Relaxed structures: Zr4GaC2P

In Zr4GaC2P, one Ga atom in 4 was replaced by Zn or Sn. All runs used one cell of 32 atoms, in which the atoms and the lattice relaxed.

Zr4GaC2P (P-6m2), relaxed in BEEF-vdW (VASP):
{"group": "P-6m2", "cell": {"a": 3.401, "c": 13.185}, "sites": [["C", "2h", "1/3", "2/3", 0.2643], ["Ga", "1a", 0, 0, 0], ["P", "1f", "2/3", "1/3", 0.5], ["Zr", "2g", 0, 0, 0.3639], ["Zr", "2i", "2/3", "1/3", 0.1707]]}

Zn substituting for Ga in Zr4GaC2P (P-6m2), 1 in 4, relaxed in r2SCAN (VASP):
{"group": "P-6m2", "cell": {"a": 6.818, "c": 13.079}, "sites": [["C", "2h", "1/3", "2/3", 0.2651], ["C", "6n", 0.3358, 0.1679, 0.2632], ["Ga", "3j", 0.0379, 0.519, 0], ["P", "1f", "2/3", "1/3", 0.5], ["P", "3k", 0.1664, 0.3328, 0.5], ["Zn", "1a", 0, 0, 0], ["Zr", "2g", 0, 0, 0.3642], ["Zr", "2i", "2/3", "1/3", 0.1658], ["Zr", "6n", 0.1662, 0.3324, 0.1701], ["Zr", "6n", 0.5004, 0.0009, 0.3638]]}

Zn substituting for Ga in Zr4GaC2P (P-6m2), 1 in 4, relaxed in PBEsol (VASP):
{"group": "P-6m2", "cell": {"a": 6.72, "c": 13.093}, "sites": [["C", "2h", "1/3", "2/3", 0.2625], ["C", "6n", 0.333, 0.1665, 0.2636], ["Ga", "3j", 0.5067, 0.0134, 0], ["P", "1f", "2/3", "1/3", 0.5], ["P", "3k", 0.1666, 0.3331, 0.5], ["Zn", "1a", 0, 0, 0], ["Zr", "2g", 0, 0, 0.3621], ["Zr", "2i", "2/3", "1/3", 0.1706], ["Zr", "6n", 0.1667, 0.3335, 0.1688], ["Zr", "6n", 0.5, 0.0001, 0.3624]]}

Zn substituting for Ga in Zr4GaC2P (P-6m2), 1 in 4, relaxed in BEEF-vdW (VASP):
{"group": "P-6m2", "cell": {"a": 6.806, "c": 13.183}, "sites": [["C", "2h", "1/3", "2/3", 0.2651], ["C", "6n", 0.335, 0.1675, 0.2641], ["Ga", "3j", 0.024, 0.512, 0], ["P", "1f", "2/3", "1/3", 0.5], ["P", "3k", 0.1664, 0.3328, 0.5], ["Zn", "1a", 0, 0, 0], ["Zr", "2g", 0, 0, 0.364], ["Zr", "2i", "2/3", "1/3", 0.1687], ["Zr", "6n", 0.1665, 0.3331, 0.1714], ["Zr", "6n", 0.5004, 0.0007, 0.3639]]}

Sn substituting for Ga in Zr4GaC2P (P-6m2), 1 in 4, relaxed in r2SCAN (VASP):
{"group": "P-6m2", "cell": {"a": 6.818, "c": 13.204}, "sites": [["C", "2h", "1/3", "2/3", 0.2669], ["C", "6n", 0.3336, 0.1668, 0.2652], ["Ga", "3j", 0.0044, 0.5022, 0], ["P", "1f", "2/3", "1/3", 0.5], ["P", "3k", 0.1662, 0.3324, 0.5], ["Sn", "1a", 0, 0, 0], ["Zr", "2g", 0, 0, 0.3643], ["Zr", "2i", "2/3", "1/3", 0.1713], ["Zr", "6n", 0.1685, 0.337, 0.1734], ["Zr", "6n", 0.5003, 0.0006, 0.365]]}

Sn substituting for Ga in Zr4GaC2P (P-6m2), 1 in 4, relaxed in PBEsol (VASP):
{"group": "P-6m2", "cell": {"a": 6.726, "c": 13.195}, "sites": [["C", "2h", "1/3", "2/3", 0.2666], ["C", "6n", 0.3337, 0.1669, 0.265], ["Ga", "3j", 0.0039, 0.502, 0], ["P", "1f", "2/3", "1/3", 0.5], ["P", "3k", 0.1662, 0.3324, 0.5], ["Sn", "1a", 0, 0, 0], ["Zr", "2g", 0, 0, 0.363], ["Zr", "2i", "2/3", "1/3", 0.1713], ["Zr", "6n", 0.1683, 0.3366, 0.1733], ["Zr", "6n", 0.5003, 0.0006, 0.3638]]}

Sn substituting for Ga in Zr4GaC2P (P-6m2), 1 in 4, relaxed in BEEF-vdW (VASP):
{"group": "P-6m2", "cell": {"a": 6.807, "c": 13.3}, "sites": [["C", "2h", "1/3", "2/3", 0.2675], ["C", "6n", 0.3336, 0.1668, 0.266], ["Ga", "3j", 0.0013, 0.5007, 0], ["P", "1f", "2/3", "1/3", 0.5], ["P", "3k", 0.1662, 0.3325, 0.5], ["Sn", "1a", 0, 0, 0], ["Zr", "2g", 0, 0, 0.3644], ["Zr", "2i", "2/3", "1/3", 0.1731], ["Zr", "6n", 0.1683, 0.3367, 0.1747], ["Zr", "6n", 0.5003, 0.0005, 0.3651]]}
